Relaxed structures: Al4N3P

In Al4N3P at 3 GPa, every P atom was replaced by As or Sb. Each began in the structure of Al4N3P, and the atoms and the lattice relaxed at 3 GPa within its symmetry.

Al4N3P (P3m1), at 3 GPa, relaxed in r2SCAN+SOC (our DFT code):
{"group": "P3m1", "cell": {"a": 3.251, "c": 10.703}, "sites": [["Al", "1a", 0, 0, 0.213], ["Al", "1a", 0, 0, 0.7627], ["Al", "1c", "2/3", "1/3", 0.5372], ["Al", "1c", "2/3", "1/3", 0.988], ["N", "1a", 0, 0, 0.9389], ["N", "1c", "2/3", "1/3", 0.1642], ["N", "1c", "2/3", "1/3", 0.7142], ["P", "1a", 0, 0, 0.4318]]}

Al4N3P (P3m1), at 3 GPa, relaxed in TM (VASP):
{"group": "P3m1", "cell": {"a": 3.236, "c": 10.723}, "sites": [["Al", "1a", 0, 0, 0.2121], ["Al", "1a", 0, 0, 0.7629], ["Al", "1c", "2/3", "1/3", 0.5388], ["Al", "1c", "2/3", "1/3", 0.9878], ["N", "1a", 0, 0, 0.9391], ["N", "1c", "2/3", "1/3", 0.1641], ["N", "1c", "2/3", "1/3", 0.715], ["P", "1a", 0, 0, 0.4302]]}

Al4N3As (P3m1), at 3 GPa, relaxed in r2SCAN (our DFT code):
{"group": "P3m1", "cell": {"a": 3.029, "c": 13.16}, "sites": [["Al", "1a", 0, 0, 0.1779], ["Al", "1a", 0, 0, 0.796], ["Al", "1c", "2/3", "1/3", 0.6041], ["Al", "1c", "2/3", "1/3", 0.9865], ["As", "1a", 0, 0, 0.3681], ["N", "1a", 0, 0, 0.9389], ["N", "1c", "2/3", "1/3", 0.1295], ["N", "1c", "2/3", "1/3", 0.749]]}

Al4N3As (P3m1), at 3 GPa, relaxed in PBEsol (our DFT code):
{"group": "P3m1", "cell": {"a": 3.031, "c": 12.889}, "sites": [["Al", "1a", 0, 0, 0.1827], ["Al", "1a", 0, 0, 0.7919], ["Al", "1c", "2/3", "1/3", 0.5953], ["Al", "1c", "2/3", "1/3", 0.9866], ["As", "1a", 0, 0, 0.3781], ["N", "1a", 0, 0, 0.9383], ["N", "1c", "2/3", "1/3", 0.1332], ["N", "1c", "2/3", "1/3", 0.7439]]}

Al4N3As (P3m1), at 3 GPa, relaxed in TM (VASP):
{"group": "P3m1", "cell": {"a": 3.022, "c": 12.862}, "sites": [["Al", "1a", 0, 0, 0.183], ["Al", "1a", 0, 0, 0.7919], ["Al", "1c", "2/3", "1/3", 0.5951], ["Al", "1c", "2/3", "1/3", 0.9868], ["As", "1a", 0, 0, 0.3778], ["N", "1a", 0, 0, 0.9383], ["N", "1c", "2/3", "1/3", 0.1333], ["N", "1c", "2/3", "1/3", 0.7437]]}

Al4N3As (P3m1), at 3 GPa, relaxed in HSE06 (our DFT code):
{"group": "P3m1", "cell": {"a": 3.023, "c": 12.955}, "sites": [["Al", "1a", 0, 0, 0.1808], ["Al", "1a", 0, 0, 0.7934], ["Al", "1c", "2/3", "1/3", 0.5985], ["Al", "1c", "2/3", "1/3", 0.9866], ["As", "1a", 0, 0, 0.3746], ["N", "1a", 0, 0, 0.9386], ["N", "1c", "2/3", "1/3", 0.1319], ["N", "1c", "2/3", "1/3", 0.7456]]}

Al4N3Sb (P3m1), at 3 GPa, relaxed in r2SCAN (our DFT code):
{"group": "P3m1", "cell": {"a": 3.077, "c": 13.561}, "sites": [["Al", "1a", 0, 0, 0.1667], ["Al", "1a", 0, 0, 0.7996], ["Al", "1c", "2/3", "1/3", 0.6151], ["Al", "1c", "2/3", "1/3", 0.9827], ["N", "1a", 0, 0, 0.9391], ["N", "1c", "2/3", "1/3", 0.1223], ["N", "1c", "2/3", "1/3", 0.7565], ["Sb", "1a", 0, 0, 0.368]]}

Al4N3Sb (P3m1), at 3 GPa, relaxed in PBEsol (our DFT code):
{"group": "P3m1", "cell": {"a": 3.076, "c": 13.288}, "sites": [["Al", "1a", 0, 0, 0.1713], ["Al", "1a", 0, 0, 0.7958], ["Al", "1c", "2/3", "1/3", 0.6069], ["Al", "1c", "2/3", "1/3", 0.9829], ["N", "1a", 0, 0, 0.9385], ["N", "1c", "2/3", "1/3", 0.1257], ["N", "1c", "2/3", "1/3", 0.7516], ["Sb", "1a", 0, 0, 0.3772]]}

Al4N3Sb (P3m1), at 3 GPa, relaxed in r2SCAN+SOC (our DFT code):
{"group": "P3m1", "cell": {"a": 3.077, "c": 13.556}, "sites": [["Al", "1a", 0, 0, 0.1668], ["Al", "1a", 0, 0, 0.7996], ["Al", "1c", "2/3", "1/3", 0.615], ["Al", "1c", "2/3", "1/3", 0.9827], ["N", "1a", 0, 0, 0.9392], ["N", "1c", "2/3", "1/3", 0.1223], ["N", "1c", "2/3", "1/3", 0.7565], ["Sb", "1a", 0, 0, 0.368]]}

Al4N3Sb (P3m1), at 3 GPa, relaxed in TM (VASP):
{"group": "P3m1", "cell": {"a": 3.066, "c": 13.202}, "sites": [["Al", "1a", 0, 0, 0.1725], ["Al", "1a", 0, 0, 0.7949], ["Al", "1c", "2/3", "1/3", 0.605], ["Al", "1c", "2/3", "1/3", 0.983], ["N", "1a", 0, 0, 0.9383], ["N", "1c", "2/3", "1/3", 0.1265], ["N", "1c", "2/3", "1/3", 0.7505], ["Sb", "1a", 0, 0, 0.3793]]}

Al4N3Sb (P3m1), at 3 GPa, relaxed in HSE06 (our DFT code):
{"group": "P3m1", "cell": {"a": 3.076, "c": 13.294}, "sites": [["Al", "1a", 0, 0, 0.1703], ["Al", "1a", 0, 0, 0.7966], ["Al", "1c", "2/3", "1/3", 0.6084], ["Al", "1c", "2/3", "1/3", 0.9829], ["N", "1a", 0, 0, 0.9387], ["N", "1c", "2/3", "1/3", 0.1252], ["N", "1c", "2/3", "1/3", 0.7526], ["Sb", "1a", 0, 0, 0.3754]]}
